Relaxed structures: Sr2ZrSnO6

In Sr2ZrSnO6, one Sr atom in 6 was replaced by Na or Sc. All runs used one cell of 30 atoms, in which the atoms and the lattice relaxed.

Na substituting for Sr in Sr2ZrSnO6 (I4/m), 1 in 6, spin-polarized, relaxed in PBEsol (VASP):
{"group": "I-4", "cell": {"a": 5.722, "c": 24.743}, "sites": [["Na", "2a", 0, 0, 0], ["O", "4f", 0, 0.5, 0.167], ["O", "4f", 0, 0.5, 0.5004], ["O", "4f", 0, 0.5, 0.6665], ["O", "8g", 0.1947, 0.8028, 0.5842], ["O", "8g", 0.195, 0.8029, 0.25], ["O", "8g", 0.2011, 0.7969, 0.9142], ["Sn", "2c", 0, 0.5, 0.25], ["Sn", "4f", 0, 0.5, 0.5828], ["Sr", "2b", 0, 0, 0.5], ["Sr", "4e", 0, 0, 0.1657], ["Sr", "4e", 0, 0, 0.3343], ["Zr", "2d", 0, 0.5, 0.75], ["Zr", "4f", 0, 0.5, 0.082]]}

Sc substituting for Sr in Sr2ZrSnO6 (I4/m), 1 in 6, spin-polarized, relaxed in PBEsol (VASP) (doubtful: the cell, or its vacuum, may be too small for this result):
{"group": "I-4", "cell": {"a": 5.677, "c": 24.763}, "sites": [["O", "4f", 0, 0.5, 0.1661], ["O", "4f", 0, 0.5, 0.5001], ["O", "4f", 0, 0.5, 0.6657], ["O", "8g", 0.1742, 0.824, 0.9254], ["O", "8g", 0.1836, 0.8152, 0.5856], ["O", "8g", 0.1924, 0.8061, 0.249], ["Sc", "2a", 0, 0, 0], ["Sn", "2c", 0, 0.5, 0.25], ["Sn", "4f", 0, 0.5, 0.582], ["Sr", "2b", 0, 0, 0.5], ["Sr", "4e", 0, 0, 0.1643], ["Sr", "4e", 0, 0, 0.3314], ["Zr", "2d", 0, 0.5, 0.75], ["Zr", "4f", 0, 0.5, 0.0818]]}
